Orthorhombic Rh3Cu4Al5 from first principles

This crystal was derived from Ir3Cu4Al5 (Cmm2; itself made from Al2Cu by substitution) by replacing Ir by Rh.

How was it computed?
We optimised the atoms and lattice with plane-wave PBEsol in VASP, keeping the symmetry. For comparison we relaxed it with the machine-learned potential PET-OMat-S.

Computing times, on virtual CPUs of a shared server
Method | k-points | One run
PBEsol (VASP) | 8×8×4 | 2 min on 6 CPUs
PET-OMat-S | n/a | under 1 s on 1 CPU
One run is the wall time to compute the 12-atom cell from scratch, at fixed geometry with those k-points, plus any analysis of its bands, orbitals and charges, which differs between methods.

A machine-learned potential finds that this structure, once disturbed, distorts and gains at least 211 meV per atom. The density of states is a broadened average over interpolated bands, and can be 20% or more from the value at the Fermi level itself.

Where are the atoms?
The crystal is orthorhombic (Cmm2). Its primitive cell in POSCAR format:
Rh3Cu4Al5
1.0
2.3046 -4.0988 0
2.3046 4.0988 0
0 0 8.5806
Al Cu Rh
5 4 3
Direct
0.6631 0.3369 0.7658
0 0 0.583
0.3369 0.6631 0.7658
0.5 0.5 0.0809
0.5 0.5 0.3849
0.5 0 0.0074
0 0.5 0.0074
0 0.5 0.5116
0.5 0 0.5116
0 0 0.863
0.153 0.847 0.2593
0.847 0.153 0.2593

What is known of its stability?
At 0 K, PET-OMat-S finds it unstable, with imaginary vibration at the zone centre (down to 65i cm⁻¹).

What does the calculation predict?
Property | Method and value
Formation energy (eV/atom) | PBEsol gives −0.230, PET-OMat-S gives −0.230
Volume per atom (Å³) | PBEsol gives 13.51, PET-OMat-S gives 13.96
Density of states within 0.4 eV of E_F (states/eV per atom) | PBEsol gives 0.45

It has no band gap in PBEsol, and the states at the Fermi level are mainly Rh d.